Relaxed structures: FeCoZn

Films of FeCoZn were cut with (100) or (110) faces. Each has the bulk's composition, and bare surfaces. The in-plane lattice was held at the bulk's, and all atoms relaxed.

FeCoZn (I4mm), spin-polarized, relaxed in PBEsol:
{"group": "I4mm", "cell": {"a": 2.859, "c": 8.443}, "sites": [["Co", "2a", 0, 0, 0.6454], ["Fe", "2a", 0, 0, 0.9997], ["Zn", "2a", 0, 0, 0.32]]}

The (100) surface of FeCoZn (I4mm), 11.4 Å film, spin-polarized, relaxed in r2SCAN:
24
Lattice="8.3609 0 0 0 2.9456 0 0 0 23.005" pbc="T T F"
Zn 6.876 1.473 6.3
Co 1.076 1.473 6.473
Fe 4.274 1.473 6.554
Zn 2.583 0 7.771
Co 5.539 0 7.846
Fe 8.302 0 7.82
Fe 4.194 1.473 9.206
Co 1.197 1.473 9.333
Zn 6.87 1.473 9.384
Zn 2.679 0 10.739
Fe 0.024 0 10.798
Co 5.384 0 10.758
Co 1.204 1.473 12.247
Fe 4.204 1.473 12.207
Zn 6.859 1.473 12.266
Zn 2.69 0 13.621
Co 5.378 0 13.672
Fe 0.014 0 13.799
Co 1.359 1.473 15.159
Fe 4.121 1.473 15.185
Zn 6.763 1.473 15.234
Fe 0.093 0 16.451
Co 5.257 0 16.532
Zn 2.696 0 16.705

The (100) surface of FeCoZn (I4mm), 11.4 Å film, spin-polarized, relaxed in PBEsol:
24
Lattice="8.4433 0 0 0 2.8586 0 0 0 23.005" pbc="T T F"
Zn 6.97 1.429 6.335
Co 1.07 1.429 6.622
Fe 4.331 1.429 6.77
Zn 2.601 0 7.902
Co 5.698 0 7.902
Fe 8.338 0 7.901
Fe 4.243 1.429 9.255
Co 1.145 1.429 9.376
Zn 6.959 1.429 9.464
Zn 2.688 0 10.707
Co 5.451 0 10.776
Fe 8.429 0 10.871
Fe 4.207 1.429 12.134
Co 1.23 1.429 12.229
Zn 6.91 1.429 12.298
Zn 2.738 0 13.541
Co 5.366 0 13.629
Fe 0.021 0 13.75
Co 1.477 1.429 15.103
Fe 4.117 1.429 15.104
Zn 6.823 1.429 15.103
Fe 0.109 0 16.235
Co 5.292 0 16.383
Zn 2.749 0 16.67

The (110) surface of FeCoZn (I4mm), 10.1 Å film, spin-polarized, relaxed in r2SCAN:
15
Lattice="4.67 -0.0734 0 -1.7989 3.7573 0 0 0 21.0853" pbc="T T F"
Zn 1.366 0.654 6.252
Fe 3.754 1.797 6.437
Co 1.75 3.147 6.504
Fe 0.016 0.008 8.407
Co 2.68 1.283 8.481
Zn 0.473 2.536 8.506
Zn 1.355 0.649 10.543
Fe 3.754 1.797 10.543
Co 1.796 3.169 10.543
Co 2.68 1.283 12.604
Zn 0.473 2.536 12.579
Fe 0.016 0.008 12.678
Fe 3.754 1.797 14.648
Co 1.75 3.147 14.581
Zn 1.366 0.654 14.834

The (110) surface of FeCoZn (I4mm), 10.1 Å film, spin-polarized, relaxed in PBEsol:
15
Lattice="4.6806 -0.0001 0 -1.7458 3.6463 0 0 0 21.0853" pbc="T T F"
Zn 1.374 0.658 6.33
Fe 3.78 1.81 6.527
Co 1.823 3.114 6.601
Fe 0.024 0.012 8.483
Co 2.694 1.29 8.505
Zn 0.497 2.479 8.549
Zn 1.377 0.659 10.543
Fe 3.801 1.82 10.543
Co 1.862 3.133 10.543
Zn 0.497 2.479 12.536
Fe 0.024 0.012 12.602
Co 2.694 1.29 12.58
Co 1.823 3.114 14.484
Fe 3.78 1.81 14.558
Zn 1.374 0.658 14.755
